Crystal record: Ba2Mn2Al5In (I4/mmm)

Ba2Mn2Al5In was derived from BaMnAl3 (Pm-3m) by replacing 16.7% of the Al by In in an ordered pattern.

How was it computed?
Structure relaxed by r2SCAN in a DFT program. Relaxed separately: the hybrid HSE06 and PBEsol.

Computing times, on virtual CPUs of a shared AMD EPYC server
Method | k-points | One run
r2SCAN | 6×6×6 | 78 s on 1 CPU
PBEsol | 6×6×6 | 27 s on 1 CPU
HSE06 | 6×6×6 | 48 s on 6 CPUs
One run is the wall time to compute the 10-atom cell from scratch, at fixed geometry with those k-points, plus any analysis of its bands, orbitals and charges, which differs between methods.

The properties listed below are for a state with no moment on Mn. The formation energy's elemental references include antiferromagnetic fcc Mn.

Where are the atoms?
data_Ba2Mn2Al5In
_symmetry_space_group_name_H-M 'I4/mmm'
_symmetry_Int_Tables_number 139
_cell_length_a 6.751
_cell_length_b 6.751
_cell_length_c 9.808
_cell_angle_alpha 90
_cell_angle_beta 90
_cell_angle_gamma 90
loop_
_atom_site_label
_atom_site_fract_x
_atom_site_fract_y
_atom_site_fract_z
In1 0 0 0.5
Al1 0 0 0
Al2 0.25 0.25 0.25
Mn1 0 0 0.2424
Ba1 0 0.5 0

What does the calculation predict?
Property | Method and value
Formation energy (eV/atom) | r2SCAN gives −0.110, HSE06 gives 0.154, PBEsol gives −0.181
Volume per atom (Å³) | r2SCAN gives 22.35, HSE06 gives 21.83, PBEsol gives 21.77
Bulk modulus (GPa) | r2SCAN gives 69, HSE06 gives 73, PBEsol gives 71
Shear modulus (GPa) | r2SCAN gives 47, HSE06 gives 52, PBEsol gives 47
Debye temperature from elasticity (K) | r2SCAN gives 371, HSE06 gives 385, PBEsol gives 368

It has no band gap in r2SCAN. It has none in HSE06 either.

What is known of its stability?
At 0 K, PBEsol finds no imaginary vibration at the zone centre. Its r2SCAN energy of mixing from BaMnAl3 and BaMnIn3 in the Pm-3m structure is +33 meV/atom.